Nb3Mn8Al (P3m1)

The starting structure is Materials Project mp-1221748.

VASP relaxed the atoms and the lattice in PBE, with PBE PAW potentials (Al, Mn_pv, Nb_pv), a 520 eV cutoff, Gaussian smearing of 0.1 eV and 7×7×2 k-points along the computed cell's own vectors. The spins are collinear and spin–orbit coupling is left out, so no moment has an orbital part. An atom's moment is the part within a sphere round it, so the atoms' moments needn't add up to the cell's. In a test, such moments on V to Ni lay typically 0.2 to 0.4 μB from measured ordered moments. In a test, a search of spin orders like the one below ended with antiparallel spins for three in four known antiferromagnets, and with parallel ones for seven in eight ferromagnets.

Computing times, on virtual CPUs of a shared Intel Xeon server
Method | k-points | Work | Runs | Total CPU time
PBE (VASP) | 7×7×2 | 1 cell of 24 atoms, relaxed | 9 | 27 h
A total includes any relaxation, mostly from another method's geometry, and further runs for band edges, spin states, other properties or references, whose cells and meshes can differ.

The PBE formation energy is against the pure elements, each relaxed by the same method, and has no fitted corrections. In a test on known compounds, such values lay typically 0.05 eV per atom from measured enthalpies, and over 0.18 in one case of ten. It doesn't show whether the crystal is stable against other compounds.

Net spin moment of the 24-atom cell: PBE gives 0.00 μB
Formation energy: PBE gives −0.182 eV/atom
Volume: PBE gives 12.93 Å³ per atom

In PBE the state given has antiparallel spins that cancel, and no gap or one of under 0.1 eV. Its spins started with sizes of 4 μB on some of the Mn. The cell was doubled to hold this order. The crystal was first relaxed from a start with parallel spins, and two other patterns of signs were then tried at that geometry. The lower lay 3 meV per atom of Mn below the first state, so it was relaxed in its turn and is the one given. The first had no atom with a moment of 0.1 μB or more, with a net moment of 0.00 μB for this cell. So small a difference leaves the true order open. The relaxation kept the symmetry of the atoms and their starting spins. Any distortions of under 0.02 Å were then averaged out.

The crystal is trigonal (P3m1). Its 24-atom cell in POSCAR format:
Nb3Mn8Al
1.0
4.7714 0 0
-2.3857 4.1322 0
0 0 15.7447
Al Mn Nb
2 16 6
Direct
0 0 0.2802
0 0 0.7802
0.3333 0.6667 0.2504
0.3333 0.6667 0.005
0.5043 0.0085 0.3741
0.5043 0.4957 0.3741
0.9915 0.4957 0.3741
0.1599 0.3198 0.1258
0.1599 0.8401 0.1258
0.6802 0.8401 0.1258
0.3333 0.6667 0.7504
0.3333 0.6667 0.505
0.5043 0.0085 0.8741
0.5043 0.4957 0.8741
0.9915 0.4957 0.8741
0.1599 0.3198 0.6258
0.1599 0.8401 0.6258
0.6802 0.8401 0.6258
0.6667 0.3333 0.2211
0.6667 0.3333 0.0326
0 0 0.461
0.6667 0.3333 0.7211
0.6667 0.3333 0.5326
0 0 0.961

Spin moments in μB, in the same order of atoms:
PBE: 0.00 0.00 0.51 1.08 −0.08 −0.08 −0.08 −0.11 −0.11 −0.11 −0.51 −1.08 0.08 0.08 0.08 0.11 0.11 0.11 −0.04 −0.04 0.00 0.04 0.04 0.00